Relaxed structures: Mo3Al

The amount of Co in Mo3Al was varied, by putting it in place of one Mo atom in cells of 32, 16 and 8 atoms. In each cell the atoms and the lattice relaxed.

Co substituting for Mo in Mo3Al (Pm-3n), 4.17% Co, relaxed in r2SCAN:
{"group": "I-4m2", "cell": {"a": 9.866, "c": 9.856}, "sites": [["Al", "8i", 0, 0.2462, 0.8779], ["Al", "8i", 0, 0.2501, 0.376], ["Co", "2a", 0, 0, 0], ["Mo", "2b", 0, 0, 0.5], ["Mo", "2c", 0, 0.5, 0.25], ["Mo", "2d", 0, 0.5, 0.75], ["Mo", "4e", 0, 0, 0.2491], ["Mo", "4f", 0, 0.5, 0.5011], ["Mo", "16j", 0.1246, 0.2503, 0.6263], ["Mo", "16j", 0.1249, 0.2503, 0.1261]]}

Co substituting for Mo in Mo3Al (Pm-3n), 4.17% Co, relaxed in PBEsol:
{"group": "I-4m2", "cell": {"a": 9.816, "c": 9.804}, "sites": [["Al", "8i", 0, 0.2462, 0.8778], ["Al", "8i", 0, 0.2501, 0.376], ["Co", "2a", 0, 0, 0], ["Mo", "2b", 0, 0, 0.5], ["Mo", "2c", 0, 0.5, 0.25], ["Mo", "2d", 0, 0.5, 0.75], ["Mo", "4e", 0, 0, 0.2492], ["Mo", "4f", 0, 0.5, 0.5011], ["Mo", "16j", 0.1247, 0.2504, 0.6262], ["Mo", "16j", 0.1249, 0.2503, 0.1261]]}

Co substituting for Mo in Mo3Al (Pm-3n), 4.17% Co, relaxed in r2SCAN+rVV10:
{"group": "I-4m2", "cell": {"a": 9.845, "c": 9.836}, "sites": [["Al", "8i", 0, 0.2463, 0.8779], ["Al", "8i", 0, 0.2501, 0.376], ["Co", "2a", 0, 0, 0], ["Mo", "2b", 0, 0, 0.5], ["Mo", "2c", 0, 0.5, 0.25], ["Mo", "2d", 0, 0.5, 0.75], ["Mo", "4e", 0, 0, 0.249], ["Mo", "4f", 0, 0.5, 0.5011], ["Mo", "16j", 0.1246, 0.2503, 0.6262], ["Mo", "16j", 0.1249, 0.2502, 0.126]]}

Co substituting for Mo in Mo3Al (Pm-3n), 4.17% Co, relaxed in HSE06:
{"group": "I-4m2", "cell": {"a": 9.818, "c": 9.799}, "sites": [["Al", "8i", 0, 0.2462, 0.8785], ["Al", "8i", 0, 0.2499, 0.3762], ["Co", "2a", 0, 0, 0], ["Mo", "2b", 0, 0, 0.5], ["Mo", "2c", 0, 0.5, 0.25], ["Mo", "2d", 0, 0.5, 0.75], ["Mo", "4e", 0, 0, 0.2489], ["Mo", "4f", 0, 0.5, 0.5012], ["Mo", "16j", 0.1243, 0.2503, 0.6264], ["Mo", "16j", 0.125, 0.2507, 0.1264]]}

Co substituting for Mo in Mo3Al (Pm-3n), 8.33% Co, relaxed in r2SCAN:
{"group": "I-42m", "cell": {"a": 6.958, "c": 9.822}, "sites": [["Al", "8i", 0.2451, 0.2451, 0.1204], ["Co", "2a", 0, 0, 0], ["Mo", "2b", 0, 0, 0.5], ["Mo", "4e", 0, 0, 0.2514], ["Mo", "16j", 0.1251, 0.3736, 0.3727]]}

Co substituting for Mo in Mo3Al (Pm-3n), 8.33% Co, relaxed in PBEsol:
{"group": "I-42m", "cell": {"a": 6.923, "c": 9.773}, "sites": [["Al", "8i", 0.2452, 0.2452, 0.1206], ["Co", "2a", 0, 0, 0], ["Mo", "2b", 0, 0, 0.5], ["Mo", "4e", 0, 0, 0.2513], ["Mo", "16j", 0.1249, 0.3737, 0.3728]]}

Co substituting for Mo in Mo3Al (Pm-3n), 8.33% Co, relaxed in r2SCAN+rVV10:
{"group": "I-42m", "cell": {"a": 6.943, "c": 9.802}, "sites": [["Al", "8i", 0.2452, 0.2452, 0.1204], ["Co", "2a", 0, 0, 0], ["Mo", "2b", 0, 0, 0.5], ["Mo", "4e", 0, 0, 0.2512], ["Mo", "16j", 0.1252, 0.3737, 0.3728]]}

Co substituting for Mo in Mo3Al (Pm-3n), 8.33% Co, relaxed in HSE06:
{"group": "I-42m", "cell": {"a": 6.926, "c": 9.764}, "sites": [["Al", "8i", 0.2445, 0.2445, 0.1195], ["Co", "2a", 0, 0, 0], ["Mo", "2b", 0, 0, 0.5], ["Mo", "4e", 0, 0, 0.2519], ["Mo", "16j", 0.1248, 0.3731, 0.3722]]}

Co substituting for Mo in Mo3Al (Pm-3n), 16.7% Co, spin-polarized, relaxed in r2SCAN:
{"group": "P-4m2", "cell": {"a": 4.877, "c": 4.936}, "sites": [["Al", "2g", 0, 0.5, 0.2327], ["Co", "1a", 0, 0, 0], ["Mo", "1d", 0, 0, 0.5], ["Mo", "4k", 0.2474, 0.5, 0.7399]]}

Co substituting for Mo in Mo3Al (Pm-3n), 16.7% Co, spin-polarized, relaxed in PBEsol:
{"group": "P-4m2", "cell": {"a": 4.858, "c": 4.874}, "sites": [["Al", "2g", 0, 0.5, 0.233], ["Co", "1a", 0, 0, 0], ["Mo", "1d", 0, 0, 0.5], ["Mo", "4k", 0.2476, 0.5, 0.7407]]}

Co substituting for Mo in Mo3Al (Pm-3n), 16.7% Co, spin-polarized, relaxed in r2SCAN+rVV10:
{"group": "P-4m2", "cell": {"a": 4.868, "c": 4.923}, "sites": [["Al", "2g", 0, 0.5, 0.2329], ["Co", "1a", 0, 0, 0], ["Mo", "1d", 0, 0, 0.5], ["Mo", "4k", 0.2475, 0.5, 0.7403]]}

Co substituting for Mo in Mo3Al (Pm-3n), 16.7% Co, spin-polarized, relaxed in HSE06:
{"group": "P-4m2", "cell": {"a": 4.857, "c": 4.961}, "sites": [["Al", "2g", 0, 0.5, 0.2311], ["Co", "1a", 0, 0, 0], ["Mo", "1d", 0, 0, 0.5], ["Mo", "4k", 0.2482, 0.5, 0.7372]]}
